Relaxed structures: Fe2Pt2Pd5

In Fe2Pt2Pd5, the spins of the Fe atoms were started parallel, alternating in sign from one plane of Fe to the next, or absent. Indices refer to the conventional cell of the ordered crystal (C2/m). The atoms, the lattice and the sizes of the moments relaxed in each state.

Fe2Pt2Pd5 (C2/m), spins alternating (010) planes, relaxed in PBEsol (VASP):
{"group": "C2/m", "cell": {"a": 8.621, "b": 3.783, "c": 8.183, "beta": 107.93}, "sites": [["Fe", "4i", 0.0019, 0, 0.6702], ["Pd", "2a", 0, 0, 0], ["Pd", "4i", 0.1613, 0.5, 0.5536], ["Pd", "4i", 0.1631, 0.5, 0.8829], ["Pt", "4i", 0.1657, 0.5, 0.2273]]}

Fe2Pt2Pd5 (started in C2/m), spins alternating (110) planes, relaxed in PBEsol (VASP):
{"group": "P-1", "cell": {"a": 3.794, "b": 4.698, "c": 8.175, "alpha": 73.8, "beta": 89.96, "gamma": 66.23}, "sites": [["Fe", "2i", 0.001, 0.9973, 0.6683], ["Pd", "1a", 0, 0, 0], ["Pd", "2i", 0.3358, 0.3253, 0.4452], ["Pd", "2i", 0.336, 0.3275, 0.1167], ["Pt", "2i", 0.3352, 0.3303, 0.7726]]}

Fe2Pt2Pd5 (C2/m), no spin, relaxed in PBEsol (VASP):
{"group": "C2/m", "cell": {"a": 8.491, "b": 3.76, "c": 8.114, "beta": 108.27}, "sites": [["Fe", "4i", 0.0018, 0, 0.3448], ["Pd", "2a", 0, 0, 0], ["Pd", "4i", 0.1611, 0.5, 0.8816], ["Pd", "4i", 0.1618, 0.5, 0.5533], ["Pt", "4i", 0.1683, 0.5, 0.2297]]}
